Relaxed structures: WSSe

One point defect at a time was put into a sheet of WSSe: S vacancy; Se vacancy. The perfect cell has 36 atoms. Its lattice was held, and the atoms relaxed.

A neutral S vacancy in a sheet of WSSe, 36-atom cell, relaxed in r2SCAN (VASP):
35
Lattice="-5.6259 9.7443 0 -5.6259 -9.7443 0 0 0 16.2697" pbc="T T F"
Se -9.378 0 6.427
Se -6.549 -8.111 6.522
Se -3.769 -6.505 6.522
Se -6.566 -4.871 6.549
Se -6.565 -1.605 6.522
Se -3.751 0 6.549
Se -6.565 1.605 6.522
Se -6.566 4.871 6.549
Se -3.769 6.505 6.522
Se -6.549 8.111 6.522
Se -3.753 -3.248 6.555
Se -3.753 3.248 6.555
W -7.495 -6.497 8.244
W -4.694 -4.88 8.244
W -7.518 -3.222 8.221
W -10.276 -1.554 8.171
W -4.695 -1.617 8.244
W -7.584 0 8.171
W -1.847 0 8.221
W -10.276 1.554 8.171
W -4.695 1.617 8.244
W -7.518 3.222 8.221
W -4.694 4.88 8.244
W -7.495 6.497 8.244
S -6.491 -8.158 9.734
S -9.383 -3.165 9.734
S -6.635 -1.578 9.734
S -6.635 1.578 9.734
S -9.383 3.165 9.734
S -6.491 8.158 9.734
S -6.576 -4.854 9.761
S -3.753 -3.248 9.771
S -3.732 0 9.761
S -3.753 3.248 9.771
S -6.576 4.854 9.761
